Relaxed structures: LaPdCuZn

Biaxial strain was applied to LaPdCuZn in the (11-20) plane. Positive strain is tensile. The atoms and the rest of the lattice relaxed, so that the only stress is the imposed one.

LaPdCuZn (R3m), relaxed in r2SCAN+D3(BJ)-ATM+SOC (our DFT code):
{"group": "R3m", "cell": {"a": 4.341, "c": 14.528}, "sites": [["Cu", "3a", 0, 0, 0.7975], ["La", "3a", 0, 0, 0.0003], ["Pd", "3a", 0, 0, 0.2067], ["Zn", "3a", 0, 0, 0.4979]]}

LaPdCuZn (R3m), relaxed in HISS (our DFT code):
{"group": "R3m", "cell": {"a": 4.434, "c": 14.456}, "sites": [["Cu", "3a", 0, 0, 0.7971], ["La", "3a", 0, 0, 0.999], ["Pd", "3a", 0, 0, 0.2046], ["Zn", "3a", 0, 0, 0.5017]]}

LaPdCuZn (R3m), relaxed in optB88-vdW (CP2K):
{"group": "R3m", "cell": {"a": 4.429, "c": 14.58}, "sites": [["Cu", "3a", 0, 0, 0.7934], ["La", "3a", 0, 0, 0.0001], ["Pd", "3a", 0, 0, 0.2094], ["Zn", "3a", 0, 0, 0.4995]]}

LaPdCuZn (R3m), -1.2% biaxial strain in the (11-20) plane, relaxed in r2SCAN (our DFT code):
{"group": "Cm", "cell": {"a": 7.459, "b": 4.408, "c": 5.417, "beta": 117.32}, "sites": [["Cu", "2a", 0.2025, 0, 0.6081], ["La", "2a", 0.4996, 0.5, 0.9995], ["Pd", "2a", 0.2945, 0.5, 0.3805], ["Zn", "2a", 0.001, 0.5, 0.5047]]}

LaPdCuZn (R3m), -1.2% biaxial strain in the (11-20) plane, relaxed in PBEsol (our DFT code):
{"group": "Cm", "cell": {"a": 7.403, "b": 4.373, "c": 5.334, "beta": 117.56}, "sites": [["Cu", "2a", 0.2035, 0, 0.6113], ["La", "2a", 0.4997, 0.5, 0.9995], ["Pd", "2a", 0.293, 0.5, 0.376], ["Zn", "2a", 0.0014, 0.5, 0.506]]}

LaPdCuZn (R3m), -1.2% biaxial strain in the (11-20) plane, relaxed in r2SCAN+D3(BJ)-ATM+SOC (our DFT code):
{"group": "Cm", "cell": {"a": 7.429, "b": 4.39, "c": 5.388, "beta": 117.36}, "sites": [["Cu", "2a", 0.203, 0, 0.6098], ["La", "2a", 0.4996, 0.5, 0.9992], ["Pd", "2a", 0.2935, 0.5, 0.3776], ["Zn", "2a", 0.0015, 0.5, 0.5062]]}

LaPdCuZn (R3m), -1.2% biaxial strain in the (11-20) plane, relaxed in HISS (our DFT code):
{"group": "Cm", "cell": {"a": 7.588, "b": 4.477, "c": 5.391, "beta": 117.98}, "sites": [["Cu", "2a", 0.204, 0, 0.6115], ["La", "2a", 0.0004, 0, 0.0027], ["Pd", "2a", 0.2952, 0.5, 0.3833], ["Zn", "2a", 0.4979, 0, 0.4953]]}

LaPdCuZn (R3m), -1.2% biaxial strain in the (11-20) plane, relaxed in HSE06 (our DFT code):
{"group": "Cm", "cell": {"a": 7.583, "b": 4.475, "c": 5.385, "beta": 118.0}, "sites": [["Cu", "2a", 0.2045, 0, 0.6132], ["La", "2a", 0.0004, 0, 0.0025], ["Pd", "2a", 0.2948, 0.5, 0.3818], ["Zn", "2a", 0.4979, 0, 0.4954]]}

LaPdCuZn (R3m), -1.2% biaxial strain in the (11-20) plane, relaxed in optB88-vdW (CP2K):
{"group": "Cm", "cell": {"a": 7.579, "b": 4.479, "c": 5.426, "beta": 117.75}, "sites": [["Cu", "2a", 0.2071, 0, 0.6222], ["La", "2a", 0.4998, 0.5, 0.9998], ["Pd", "2a", 0.2908, 0.5, 0.3699], ["Zn", "2a", 0.4998, 0, 0.5009]]}

LaPdCuZn (R3m), -2.4% biaxial strain in the (11-20) plane, relaxed in r2SCAN (our DFT code):
{"group": "Cm", "cell": {"a": 7.369, "b": 4.457, "c": 5.352, "beta": 117.32}, "sites": [["Cu", "2a", 0.2034, 0, 0.611], ["La", "2a", 0.4993, 0.5, 0.9995], ["Pd", "2a", 0.2945, 0.5, 0.3779], ["Zn", "2a", 0.0003, 0.5, 0.5045]]}

LaPdCuZn (R3m), -2.4% biaxial strain in the (11-20) plane, relaxed in PBEsol (our DFT code):
{"group": "Cm", "cell": {"a": 7.313, "b": 4.421, "c": 5.269, "beta": 117.56}, "sites": [["Cu", "2a", 0.2044, 0, 0.6146], ["La", "2a", 0.4995, 0.5, 0.9994], ["Pd", "2a", 0.2928, 0.5, 0.3728], ["Zn", "2a", 0.0008, 0.5, 0.506]]}

LaPdCuZn (R3m), -2.4% biaxial strain in the (11-20) plane, relaxed in r2SCAN+D3(BJ)-ATM+SOC (our DFT code):
{"group": "Cm", "cell": {"a": 7.339, "b": 4.439, "c": 5.322, "beta": 117.36}, "sites": [["Cu", "2a", 0.2039, 0, 0.6127], ["La", "2a", 0.4994, 0.5, 0.9992], ["Pd", "2a", 0.2934, 0.5, 0.3749], ["Zn", "2a", 0.0008, 0.5, 0.5061]]}

LaPdCuZn (R3m), -2.4% biaxial strain in the (11-20) plane, relaxed in HISS (our DFT code):
{"group": "Cm", "cell": {"a": 7.496, "b": 4.523, "c": 5.325, "beta": 117.98}, "sites": [["Cu", "2a", 0.2055, 0, 0.6149], ["La", "2a", 0.4997, 0.5, 0.0026], ["Pd", "2a", 0.2949, 0.5, 0.3798], ["Zn", "2a", 0.4975, 0, 0.4956]]}

LaPdCuZn (R3m), -2.4% biaxial strain in the (11-20) plane, relaxed in HSE06 (our DFT code):
{"group": "Cm", "cell": {"a": 7.491, "b": 4.521, "c": 5.319, "beta": 118.0}, "sites": [["Cu", "2a", 0.2058, 0, 0.6166], ["La", "2a", 0.4996, 0.5, 0.0023], ["Pd", "2a", 0.2946, 0.5, 0.3782], ["Zn", "2a", 0.4975, 0, 0.4956]]}

LaPdCuZn (R3m), -2.4% biaxial strain in the (11-20) plane, relaxed in optB88-vdW (CP2K):
{"group": "Cm", "cell": {"a": 7.487, "b": 4.531, "c": 5.36, "beta": 117.75}, "sites": [["Cu", "2a", 0.208, 0, 0.6249], ["La", "2a", 0.4999, 0.5, 0.9995], ["Pd", "2a", 0.2905, 0.5, 0.3669], ["Zn", "2a", 0.4993, 0, 0.5015]]}

LaPdCuZn (R3m), -3.6% biaxial strain in the (11-20) plane, relaxed in r2SCAN (our DFT code):
{"group": "Cm", "cell": {"a": 7.278, "b": 4.506, "c": 5.286, "beta": 117.32}, "sites": [["Cu", "2a", 0.2046, 0, 0.6145], ["La", "2a", 0.4991, 0.5, 0.9995], ["Pd", "2a", 0.2942, 0.5, 0.3746], ["Zn", "2a", 0.4996, 0, 0.5041]]}

LaPdCuZn (R3m), -3.6% biaxial strain in the (11-20) plane, relaxed in PBEsol (our DFT code):
{"group": "Cm", "cell": {"a": 7.223, "b": 4.469, "c": 5.204, "beta": 117.56}, "sites": [["Cu", "2a", 0.2056, 0, 0.6183], ["La", "2a", 0.4994, 0.5, 0.9994], ["Pd", "2a", 0.2924, 0.5, 0.3693], ["Zn", "2a", 0.0002, 0.5, 0.5058]]}

LaPdCuZn (R3m), -3.6% biaxial strain in the (11-20) plane, relaxed in r2SCAN+D3(BJ)-ATM+SOC (our DFT code):
{"group": "Cm", "cell": {"a": 7.248, "b": 4.487, "c": 5.257, "beta": 117.36}, "sites": [["Cu", "2a", 0.205, 0, 0.6162], ["La", "2a", 0.4993, 0.5, 0.9992], ["Pd", "2a", 0.2931, 0.5, 0.3716], ["Zn", "2a", 0.0002, 0.5, 0.5058]]}

LaPdCuZn (R3m), -3.6% biaxial strain in the (11-20) plane, relaxed in HISS (our DFT code):
{"group": "Cm", "cell": {"a": 7.404, "b": 4.569, "c": 5.26, "beta": 117.98}, "sites": [["Cu", "2a", 0.2072, 0, 0.6189], ["La", "2a", 0.4991, 0.5, 0.0023], ["Pd", "2a", 0.2943, 0.5, 0.3759], ["Zn", "2a", 0.497, 0, 0.4956]]}

LaPdCuZn (R3m), -3.6% biaxial strain in the (11-20) plane, relaxed in HSE06 (our DFT code):
{"group": "Cm", "cell": {"a": 7.399, "b": 4.568, "c": 5.254, "beta": 118.0}, "sites": [["Cu", "2a", 0.2075, 0, 0.6207], ["La", "2a", 0.4991, 0.5, 0.0021], ["Pd", "2a", 0.2941, 0.5, 0.3744], ["Zn", "2a", 0.497, 0, 0.4957]]}

LaPdCuZn (R3m), -3.6% biaxial strain in the (11-20) plane, relaxed in optB88-vdW (CP2K):
{"group": "Cm", "cell": {"a": 7.395, "b": 4.581, "c": 5.294, "beta": 117.75}, "sites": [["Cu", "2a", 0.2089, 0, 0.6278], ["La", "2a", 0.4999, 0.5, 0.9991], ["Pd", "2a", 0.2897, 0.5, 0.363], ["Zn", "2a", 0.4991, 0, 0.503]]}

LaPdCuZn (R3m), -3.6% biaxial strain in the (11-20) plane, other dimensions held, relaxed in r2SCAN (our DFT code):
{"group": "Cm", "cell": {"a": 7.278, "b": 4.359, "c": 5.286, "beta": 117.32}, "sites": [["Cu", "2a", 0.2043, 0, 0.6146], ["La", "2a", 0.4994, 0.5, 0.9979], ["Pd", "2a", 0.291, 0.5, 0.369], ["Zn", "2a", 0.0029, 0.5, 0.5113]]}

LaPdCuZn (R3m), -3.6% biaxial strain in the (11-20) plane, other dimensions held, relaxed in PBEsol (our DFT code):
{"group": "Cm", "cell": {"a": 7.223, "b": 4.326, "c": 5.204, "beta": 117.56}, "sites": [["Cu", "2a", 0.2055, 0, 0.6185], ["La", "2a", 0.4996, 0.5, 0.998], ["Pd", "2a", 0.2893, 0.5, 0.364], ["Zn", "2a", 0.0033, 0.5, 0.5124]]}

LaPdCuZn (R3m), -3.6% biaxial strain in the (11-20) plane, other dimensions held, relaxed in r2SCAN+D3(BJ)-ATM+SOC (our DFT code):
{"group": "Cm", "cell": {"a": 7.248, "b": 4.341, "c": 5.257, "beta": 117.36}, "sites": [["Cu", "2a", 0.2048, 0, 0.6163], ["La", "2a", 0.4994, 0.5, 0.9976], ["Pd", "2a", 0.29, 0.5, 0.3662], ["Zn", "2a", 0.0033, 0.5, 0.5126]]}

LaPdCuZn (R3m), -3.6% biaxial strain in the (11-20) plane, other dimensions held, relaxed in HISS (our DFT code):
{"group": "Cm", "cell": {"a": 7.404, "b": 4.434, "c": 5.26, "beta": 117.98}, "sites": [["Cu", "2a", 0.206, 0, 0.6177], ["La", "2a", 0, 0, 0.0014], ["Pd", "2a", 0.2919, 0.5, 0.3724], ["Zn", "2a", 0.4996, 0, 0.5013]]}

LaPdCuZn (R3m), -3.6% biaxial strain in the (11-20) plane, other dimensions held, relaxed in HSE06 (our DFT code):
{"group": "Cm", "cell": {"a": 7.399, "b": 4.431, "c": 5.254, "beta": 118.0}, "sites": [["Cu", "2a", 0.2065, 0, 0.6197], ["La", "2a", 0.5, 0.5, 0.0011], ["Pd", "2a", 0.2914, 0.5, 0.3705], ["Zn", "2a", 0.4997, 0, 0.5016]]}

LaPdCuZn (R3m), -3.6% biaxial strain in the (11-20) plane, other dimensions held, relaxed in optB88-vdW (CP2K):
{"group": "Cm", "cell": {"a": 7.395, "b": 4.429, "c": 5.294, "beta": 117.75}, "sites": [["Cu", "2a", 0.2083, 0, 0.6265], ["La", "2a", 0.4996, 0.5, 0.9975], ["Pd", "2a", 0.2874, 0.5, 0.3593], ["Zn", "2a", 0.0023, 0.5, 0.5095]]}
